Mg2Ag2AsP (P4mm)

Mg2Ag2AsP was built from MgCuP (P4/nmm) by replacing Cu by Ag, then making a 1 + 1 superlattice of P and As (001) planes (on the ordered crystal's own axes).

r2SCAN: meta-GGA DFT (our DFT code), gave the structure
PBEsol: plane-wave DFT (our DFT code), relaxed for itself
PET-OMAD-S: machine-learned potential, relaxed for itself

Computing times, on virtual CPUs of a shared AMD EPYC server
Method | k-points | One run
r2SCAN (our DFT code) | 10×10×6 | 63 s on 1 CPU
r2SCAN (VASP) | 10×10×6 | not given
PBEsol (our DFT code) | 10×10×6 | 46 s on 1 CPU
r2SCAN+D3(BJ) (our DFT code) | 10×10×6 | 40 s on 1 CPU
mTASK (VASP) | 10×10×6 | not given
HSE06 (our DFT code) | 10×10×6 | 69 s on 8 CPUs
r2SCAN0 (VASP) | 4×4×3 | not given
PET-OMAD-S | n/a | under 1 s on 1 CPU
One run is the wall time to compute the 6-atom cell from scratch, at fixed geometry with those k-points, plus any analysis of its bands, orbitals and charges, which differs between methods. Semilocal runs correct the energies, forces and stresses of r2SCAN0 (VASP) for a coarse k-mesh, and a single run's time leaves them out.

The formation energy's elemental references include orthorhombic P.

data_Mg2Ag2AsP
_symmetry_space_group_name_H-M 'P4mm'
_symmetry_Int_Tables_number 99
_cell_length_a 4.006
_cell_length_b 4.006
_cell_length_c 6.848
_cell_angle_alpha 90
_cell_angle_beta 90
_cell_angle_gamma 90
loop_
_atom_site_label
_atom_site_fract_x
_atom_site_fract_y
_atom_site_fract_z
Mg1 0.5 0.5 0.3351
Mg2 0 0 0.6538
As1 0.5 0.5 0.7201
P1 0 0 0.2755
Ag1 0 0.5 0.0078

Property | r2SCAN | PBEsol | PET-OMAD-S
Formation energy (eV/atom) | −0.343 | −0.304 | −0.307
Volume per atom (Å³) | 18.31 | 17.97 | 17.94
Bulk modulus (GPa) | n/a | 82 | 76
Shear modulus (GPa) | n/a | 32 | 30
Debye temperature from elasticity (K) | n/a | 300 | 291

It has no band gap in r2SCAN. It has none in HSE06 either. r2SCAN0 typically makes a semiconductor's gap 0.7 eV too wide. The hybrid r2SCAN0 in the program VASP disagrees on the band gap, giving 0.90 eV. mTASK in the program VASP disagrees on the band gap, giving 0.43 eV.

At 0 K, PBEsol finds no imaginary vibration at the zone centre.